Relaxed structures: BaF2

Biaxial strain was applied to BaF2 in the (110) plane. Positive strain is tensile. The atoms and the rest of the lattice relaxed, so that the only stress is the imposed one.

BaF2 (Fm-3m), -1% biaxial strain in the (110) plane, relaxed in PBE (VASP):
{"group": "Immm", "cell": {"a": 4.398, "b": 4.482, "c": 6.22}, "sites": [["Ba", "2a", 0, 0, 0], ["F", "4j", 0, 0.5, 0.2481]]}

BaF2 (Fm-3m), -2% biaxial strain in the (110) plane, relaxed in PBE (VASP):
{"group": "Immm", "cell": {"a": 4.354, "b": 4.523, "c": 6.157}, "sites": [["Ba", "2a", 0, 0, 0], ["F", "4j", 0, 0.5, 0.2459]]}

BaF2 (Fm-3m), -3% biaxial strain in the (110) plane, relaxed in PBE (VASP):
{"group": "Immm", "cell": {"a": 4.309, "b": 4.565, "c": 6.094}, "sites": [["Ba", "2a", 0, 0, 0], ["F", "4j", 0, 0.5, 0.2436]]}

BaF2 (Fm-3m), -3% biaxial strain in the (110) plane, other dimensions held, relaxed in PBE (VASP):
{"group": "Immm", "cell": {"a": 4.309, "b": 4.443, "c": 6.094}, "sites": [["Ba", "2a", 0, 0, 0], ["F", "4j", 0, 0.5, 0.2462]]}
